Crystal record: IrMoO4 (Cmmm)

This crystal was built from WMoO4 (Cmmm; itself made from NbMoO4 by substitution) by replacing W by Ir.

Structure relaxed by PBE in our DFT code. Also run on that structure: rSCAN (VASP) and LDA (Quantum ESPRESSO).

Computing times, on virtual CPUs of a shared Intel Xeon (Granite Rapids) server
Method | k-points | One run
PBE (our DFT code) | 8×8×14 | 2.9 min on 1 CPU
LDA (Quantum ESPRESSO) | 8×8×14 | not given
rSCAN (VASP) | 8×8×14 | not given
One run is the wall time to compute the 6-atom cell from scratch, at fixed geometry with those k-points, plus any analysis of its bands, orbitals and charges, which differs between methods.

The cell's proportions changed by 27% as it relaxed. The density of states is a broadened average over interpolated bands, and can be 20% or more from the value at the Fermi level itself. PBE often misses the gap of magnetic compounds like this one. Bulk IrMoO4 was computed with parallel spins. At its relaxed geometry under PBE, the lower of two antiparallel starts ends about 45 meV per magnetic atom lower, so the moment, gap and stability given are not the ground state's.

The crystal is orthorhombic (Cmmm). Its primitive cell in extended XYZ format, in Å:
6
Lattice="-3.2391 3.2724 0 3.2391 3.2724 0 0 0 -3.1646" pbc="T T T"
O 0 1.258 -1.582
O 0 5.287 -1.582
O -1.274 3.272 0
O 1.274 3.272 0
Mo 0 0 0
Ir 0 3.272 -1.582

Property | PBE | rSCAN | LDA
Formation energy (eV/atom) | −1.307 | n/a | n/a
Spin moment per atom (μB) | 0.17 | 0.18 | 0.00
Volume per atom (Å³) | 11.18 | n/a | n/a
Density of states at E_F (states/eV per atom) | 0.37 | 0.20 | 0.51
Highest phonon at Γ (cm⁻¹) | 662 | n/a | n/a

It has no band gap in PBE, and the states at the Fermi level are mainly Mo d, Ir d and O p. The hybrid HSE06 in our DFT code has no result, as its electronic state failed the program's own checks. The machine-learned potential PET-OMat-S has no result, as it relaxes the parent to another structure.

At 0 K, PBE finds no imaginary vibration at the zone centre.